Hexagonal PdNi5 from first principles

The starting structure is that of Ni (P6_3/mmc), with 1/6 of the Ni replaced by Pd in one ordered arrangement.

PBE: plane-wave DFT (VASP), gave the structure
SevenNet-l3i5: machine-learned potential, relaxed for itself
r2SCAN: meta-GGA DFT (VASP), at the PBE geometry

Computing times, on virtual CPUs of a shared server
Method | k-points | One run
PBE (VASP) | 17×17×3 | 2.8 min on 2 CPUs
r2SCAN (VASP) | 17×17×3 | 12 min on 4 CPUs
SevenNet-l3i5 | n/a | under 1 s on 1 CPU
One run is the wall time to compute the 6-atom cell from scratch, at fixed geometry with those k-points, plus any analysis of its bands, orbitals and charges, which differs between methods.

The density of states is a broadened average over interpolated bands, and can be 20% or more from the value at the Fermi level itself. The spins were started parallel, and another order may lie lower.

The crystal is hexagonal (P-6m2). Its primitive cell in extended XYZ format, in Å:
6
Lattice="2.5743 0 0 -1.2871 2.2294 0 0 0 12.3602" pbc="T T T"
Ni 0 1.486 0
Ni 1.287 0.743 1.986
Ni 0 1.486 3.957
Ni 0 1.486 8.403
Ni 1.287 0.743 10.374
Pd 1.287 0.743 6.18

Formation energy (eV/atom): PBE gives 0.083, SevenNet-l3i5 gives 0.051
Spin moment per atom (μB): PBE gives 0.60, r2SCAN gives 0.64
Volume per atom (Å³): PBE gives 11.82, SevenNet-l3i5 gives 11.74
Bulk modulus (GPa): SevenNet-l3i5 gives 222
Density of states at E_F (states/eV per atom): PBE gives 2.09, r2SCAN gives 1.32

It has no band gap in PBE, and the states at the Fermi level are mainly Ni d. The force field EAM disagrees on the bulk modulus, giving 150 GPa. PBE in the program GPAW has no result, as it didn't converge within the allowed steps. PBEsol in the program GPAW has no result, as it didn't converge within the allowed steps.

At 0 K, SevenNet-l3i5 finds no imaginary vibration at the zone centre. In PBE it is unstable against its elements.